Crystal record: YScF6 (P-3m1)

YScF6 was derived from LuScF6 (P-3m1; itself made from LuF3 by substitution) by replacing Lu by Y.

VASP relaxed the cell in PBE, with PBE PAW potentials (F, Sc_sv, Y_sv), a 520 eV cutoff, Gaussian smearing of 0.02 eV. A copy was also relaxed with the machine-learned potential SevenNet-l3i5+D3(BJ).

Computing times, on virtual CPUs of a shared server
Method | k-points | One run
PBE (VASP) | 8×8×3 | 3.4 min on 1 CPU
SevenNet-l3i5+D3(BJ) | n/a | under 1 s on 1 CPU
One run is the wall time to compute the 8-atom cell from scratch, at fixed geometry with those k-points, plus any analysis of its bands, orbitals and charges, which differs between methods.

A machine-learned potential finds that this structure, once disturbed, distorts and gains at least 32 meV per atom.

data_YScF6
_symmetry_space_group_name_H-M 'P-3m1'
_symmetry_Int_Tables_number 164
_cell_length_a 3.873
_cell_length_b 3.873
_cell_length_c 8.433
_cell_angle_alpha 90
_cell_angle_beta 90
_cell_angle_gamma 120
loop_
_atom_site_label
_atom_site_fract_x
_atom_site_fract_y
_atom_site_fract_z
F1 0.3333 0.6667 0.0626
F2 0 0 0.2604
F3 0.6667 0.3333 0.4561
Sc1 0 0 0.5
Y1 0 0 0

Y has 8 F at 2.20 to 2.30 Å; Sc has 8 F at 2.02 to 2.27 Å.

Method | Band gap (eV) | Formation energy (eV/atom) | Volume per atom (Å³) | Bulk modulus (GPa)
PBE | 5.70 | −3.951 | 13.70 | n/a
SevenNet-l3i5+D3(BJ) | n/a | −4.021 | 13.53 | 95

In PBE the gap is nearly direct; the valence edge is mainly F p; the conduction edge is mainly Sc d.

At 0 K, SevenNet-l3i5+D3(BJ) finds it unstable, with imaginary vibration in a supercell of 32 atoms (down to 76i cm⁻¹).